Nd2Cu9Mn3As7 (Pm)

The starting structure is Materials Project mp-1192171.

Method
VASP relaxed the atoms and the lattice in PBE, with PBE PAW potentials (Mn_pv, Cu, As, Nd_3), a 520 eV cutoff, Gaussian smearing of 0.1 eV and 3×3×7 k-points along the computed cell's own vectors. The spins are collinear and spin–orbit coupling is left out, so no moment has an orbital part. An atom's moment is the part within a sphere round it, so the atoms' moments needn't add up to the cell's. In a test, such moments on V to Ni lay typically 0.2 to 0.4 μB from measured ordered moments. In a test, a search of spin orders like the one below ended with antiparallel spins for three in four known antiferromagnets, and with parallel ones for seven in eight ferromagnets.

Computing times, on virtual CPUs of a shared Intel Xeon server
Method | k-points | Work | Runs | Total CPU time
PBE (VASP) | 3×3×7 | 1 cell of 21 atoms, relaxed | 6 | 4.3 h
A total includes any relaxation, mostly from another method's geometry, and further runs for band edges, spin states, other properties or references, whose cells and meshes can differ.

The relaxed crystal lies within 0.1 Å of the higher symmetry P-6. In a test of crystals so near a higher symmetry, about one in twenty had stopped over 1 meV per atom short of its minimum. The 4f electrons of Nd are frozen in the core, as in Nd³⁺, so no computed moment includes theirs. By Hund's rules the free ion has 3.27 μB, from spin and orbit together, and a crystal's field can lower that. The PBE formation energy is against the pure elements, each relaxed by the same method, and has no fitted corrections. In a test on known compounds, such values lay typically 0.05 eV per atom from measured enthalpies, and over 0.18 in one case of ten. It doesn't show whether the crystal is stable against other compounds.

Structure
The crystal is monoclinic, Pm (No. 6), with a = 9.909 Å, b = 3.990 Å, c = 9.922 Å, β = 119.9°. These and the sites are of the conventional cell, and the computed one has 21 atoms.

Element | Site | Position | Spin moment in PBE, without the 4f electrons of Nd (μB)
Mn | 1b | 0.5465, 1/2, 0.1188 | 3.82
Mn | 1b | 0.5753, 1/2, 0.4609 | 3.81
Mn | 1b | 0.8776, 1/2, 0.4233 | −3.71
Cu | 1a | 0.2855, 0, 0.9057 | 0.02
Cu | 1a | 0.6203, 0, 0.7141 | 0.03
Cu | 1a | 0.0937, 0, 0.3798 | 0.01
Cu | 1a | 0.7874, 0, 0.1720 | 0.02
Cu | 1a | 0.3841, 0, 0.2118 | 0.04
Cu | 1a | 0.8293, 0, 0.6164 | 0.01
Cu | 1b | 0.7079, 1/2, 0.9529 | 0.03
Cu | 1b | 0.2448, 1/2, 0.2907 | 0.03
Cu | 1b | 0.0468, 1/2, 0.7540 | 0.00
As | 1a | 0.5411, 0, 0.9182 | 0.02
As | 1a | 0.3775, 0, 0.4577 | 0.02
As | 1a | 0.0810, 0, 0.6218 | 0.00
As | 1b | 0.9600, 1/2, 0.2144 | 0.03
As | 1b | 0.2537, 1/2, 0.0383 | 0.01
As | 1b | 0.7875, 1/2, 0.7483 | −0.01
As | 1a | 0.6664, 0, 0.3340 | 0.02
Nd | 1a | 0.0008, 0, 0.0010 | 0.03
Nd | 1b | 0.3330, 1/2, 0.6659 | 0.02

Results
Property | Method and value
Net spin moment of the 21-atom cell, without the 4f electrons of Nd | PBE gives 4.57 μB
Formation energy | PBE gives −0.323 eV/atom
Volume | PBE gives 16.19 Å³ per atom

In PBE the state given has antiparallel spins that don't cancel, and no gap or one of under 0.1 eV. Its spins started with sizes of 4 μB on Mn. The crystal was first relaxed from a start with parallel spins, and one other pattern of signs was then tried at that geometry. That lay 120 meV per atom of Mn below the first state, so it was relaxed in its turn and is the one given. The first had parallel spins, with a net moment of 13.05 μB for this cell. An order that wasn't tried may lie lower. The relaxation kept the symmetry of the atoms and their starting spins. Any distortions of under 0.02 Å were then averaged out. The crystal started in the space group P-6 and ended in Pm. That change may belong to this one state at 0 K, and need not be seen in a sample.